Relaxed structures: ScTaO4

In ScTaO4, a fraction x of the Ta atoms was replaced by Nb. Every composition used one cell of 12 atoms with 2 of these sites, and the atoms and the lattice relaxed.

ScTaO4 (P2/c), relaxed in PBE (VASP):
{"group": "P2/c", "cell": {"a": 4.84, "b": 5.757, "c": 5.157, "beta": 91.38}, "sites": [["O", "4g", 0.2351, 0.1178, 0.5951], ["O", "4g", 0.2831, 0.3916, 0.0661], ["Sc", "2e", 0, 0.1754, 0.25], ["Ta", "2f", 0.5, 0.3241, 0.75]]}

Sc2TaNbO8 (P2), relaxed in PBE (VASP):
{"group": "P2", "cell": {"a": 4.842, "b": 5.755, "c": 5.143, "beta": 91.23}, "sites": [["Nb", "1d", 0.5, 0.3191, 0.5], ["O", "2e", 0.2356, 0.8838, 0.8444], ["O", "2e", 0.2356, 0.1188, 0.3451], ["O", "2e", 0.2817, 0.609, 0.3148], ["O", "2e", 0.2839, 0.3926, 0.8149], ["Sc", "1a", 0, 0.1762, 0], ["Sc", "1b", 0, 0.8196, 0.5], ["Ta", "1c", 0.5, 0.6768, 0]]}

ScNbO4 (P2/c), relaxed in PBE (VASP):
{"group": "P2/c", "cell": {"a": 4.846, "b": 5.754, "c": 5.129, "beta": 91.05}, "sites": [["Nb", "2f", 0.5, 0.318, 0.75], ["O", "4g", 0.2361, 0.1171, 0.5942], ["O", "4g", 0.2825, 0.3921, 0.0633], ["Sc", "2e", 0, 0.1814, 0.25]]}
